Relaxed structures: Ga4Te2SeS

Biaxial strain was applied to a sheet of Ga4Te2SeS in its plane. Positive strain is tensile. Only the atoms relaxed in the strained cells.

A sheet of Ga4Te2SeS, -2.4% biaxial strain in its plane, relaxed in LDA (GPAW):
8
Lattice="3.7411 0 0 0 6.4237 0 0 0 18.1925" pbc="T T F"
Te 1.871 2.986 6.494
S 0 6.21 6.87
Ga 0 1.869 7.895
Ga 1.871 5.195 7.879
Ga 0 1.949 10.298
Ga 1.871 5.135 10.286
Se 1.871 3.009 11.441
Te 0 6.202 11.712

A sheet of Ga4Te2SeS, -1.2% biaxial strain in its plane, relaxed in LDA (GPAW):
8
Lattice="3.7871 0 0 0 6.5027 0 0 0 18.1925" pbc="T T F"
Te 1.894 3.023 6.519
S 0 6.285 6.89
Ga 0 1.886 7.892
Ga 1.894 5.263 7.88
Ga 0 1.976 10.296
Ga 1.894 5.195 10.29
Se 1.894 3.045 11.421
Te 0 6.28 11.688

A sheet of Ga4Te2SeS, +1.2% biaxial strain in its plane, relaxed in LDA (GPAW):
8
Lattice="3.879 0 0 0 6.6606 0 0 0 18.1925" pbc="T T F"
Te 1.94 3.099 6.567
S 0 6.437 6.931
Ga 0 1.922 7.883
Ga 1.94 5.398 7.885
Ga 0 2.03 10.291
Ga 1.94 5.316 10.297
Se 1.94 3.118 11.378
Te 0 6.436 11.643

A sheet of Ga4Te2SeS, +2.4% biaxial strain in its plane, relaxed in LDA (GPAW):
8
Lattice="3.925 0 0 0 6.7396 0 0 0 18.1925" pbc="T T F"
Te 1.963 3.136 6.59
S 0 6.513 6.954
Ga 0 1.94 7.879
Ga 1.963 5.465 7.888
Ga 0 2.056 10.287
Ga 1.963 5.377 10.302
Se 1.963 3.155 11.356
Te 0 6.514 11.62
